Orthorhombic BaRuN3 from first principles

BaRuN3 was built from BaFeN3 (Pmc21) by replacing Fe by Ru.

r2SCAN: meta-GGA DFT (VASP), gave the structure
PBEsol: plane-wave DFT (VASP), relaxed for itself
PET-OMat-S: machine-learned potential, relaxed for itself
mBEEF: meta-GGA DFT (VASP), relaxed for itself

Computing times, on virtual CPUs of a shared Intel Xeon server
Method | k-points | One run
r2SCAN (VASP) | 8×4×5 | not given
r2SCAN (GPAW) | 8×4×5 | 4.4 min on 8 CPUs
PBEsol (VASP) | 8×4×5 | not given
LAK (VASP) | 8×4×5 | not given
mBEEF (VASP) | 8×4×5 | not given
HSE06 (VASP) | 8×4×6 | not given
PET-OMat-S | n/a | under 1 s on 1 CPU
PBEsol+DMFT (w2dynamics) | 8×6×6 | not given
One run is the wall time to compute the 10-atom cell from scratch, at fixed geometry with those k-points, plus any analysis of its bands, orbitals and charges, which differs between methods. HSE06 (VASP) takes its exact exchange from every second k-point along each axis. DMFT's k-points and times are for primitive cells, which can have fewer atoms, and one run covers its bands and all the iterations of its loop.

A machine-learned potential finds that this structure, once disturbed, distorts and gains at least 11 meV per atom. mBEEF is a meta-GGA that was fitted to molecules, solids and adsorption together. The density of states is a broadened average over interpolated bands, and can be 20% or more from the value at the Fermi level itself.

data_BaRuN3
_symmetry_space_group_name_H-M 'Pmc21'
_symmetry_Int_Tables_number 26
_cell_length_a 4.042
_cell_length_b 7.485
_cell_length_c 6.045
_cell_angle_alpha 90
_cell_angle_beta 90
_cell_angle_gamma 90
loop_
_atom_site_label
_atom_site_fract_x
_atom_site_fract_y
_atom_site_fract_z
N1 0.5 0.0136 0.8202
N2 0.5 0.3748 0.4598
N3 0.5 0.5326 0.4494
Ru1 0.5 0.142 0.5639
Ba1 0 0.222 0.0841

At 0 K, PET-OMat-S finds almost no stiffness against one strain.

Formation energy (eV/atom): r2SCAN gives −0.368, PBEsol gives −0.343, PET-OMat-S gives −0.318, mBEEF gives −0.320
Volume per atom (Å³): r2SCAN gives 18.29, PBEsol gives 17.51, PET-OMat-S gives 19.60, mBEEF gives 18.92
Density of states at E_F (states/eV per atom): r2SCAN gives 0.22, PBEsol gives 0.26, mBEEF gives 0.21

It has no band gap in r2SCAN, and the states at the Fermi level are mainly Ru d and N p. It has none in HSE06 either. In GPAW, r2SCAN gives a formation energy of −0.321 eV/atom. Dynamical mean-field theory (PBEsol+DMFT in w2dynamics; U = 4.8 eV and J = 0.62 eV on Ru d; a static U of 6 eV on N p) describes the paramagnet at 600 K. Such results depend on U and J, and some true Mott insulators stay metals. The paramagnet is a Fermi liquid. It has a mass enhancement of 1.1 and no large unscreened d moment.